Relaxed structures: Ni2PCl

In Ni2PCl, every Cl atom was replaced by F, Br or I. Each began in the structure of Ni2PCl, and the atoms and the lattice relaxed within its symmetry.

Ni2PCl (P3m1), spin-polarized, unstable to distortion according to a learned potential, relaxed in PBE (SIESTA):
{"group": "P3m1", "cell": {"a": 3.202, "c": 7.16}, "sites": [["Cl", "1b", "1/3", "2/3", 0.8413], ["Ni", "1a", 0, 0, 0.0522], ["Ni", "1b", "1/3", "2/3", 0.5177], ["P", "1a", 0, 0, 0.3494]]}

Ni2PF (P3m1), relaxed in PBE (SIESTA):
{"group": "P3m1", "cell": {"a": 2.889, "c": 6.947}, "sites": [["F", "1b", "1/3", "2/3", 0.8283], ["Ni", "1a", 0, 0, 0.0462], ["Ni", "1b", "1/3", "2/3", 0.5443], ["P", "1a", 0, 0, 0.3418]]}

Ni2PBr (P3m1), spin-polarized, unstable to distortion according to a learned potential, relaxed in PBE (SIESTA):
{"group": "P3m1", "cell": {"a": 3.446, "c": 7.073}, "sites": [["Br", "1b", "1/3", "2/3", 0.8518], ["Ni", "1a", 0, 0, 0.0549], ["Ni", "1b", "1/3", "2/3", 0.4959], ["P", "1a", 0, 0, 0.358]]}

Ni2PBr (P3m1), held on the lattice of Ni2PCl, spin-polarized, relaxed in PBEsol (VASP):
{"group": "P3m1", "cell": {"a": 3.105, "c": 7.051}, "sites": [["Br", "1b", "1/3", "2/3", 0.84], ["Ni", "1a", 0, 0, 0.0566], ["Ni", "1b", "1/3", "2/3", 0.5155], ["P", "1a", 0, 0, 0.3486]]}

Ni2PBr (P3m1), held on the lattice of Ni2PCl, spin-polarized, relaxed in PBE (SIESTA):
{"group": "P3m1", "cell": {"a": 3.202, "c": 7.159}, "sites": [["Br", "1b", "1/3", "2/3", 0.8405], ["Ni", "1a", 0, 0, 0.0578], ["Ni", "1b", "1/3", "2/3", 0.5115], ["P", "1a", 0, 0, 0.3508]]}
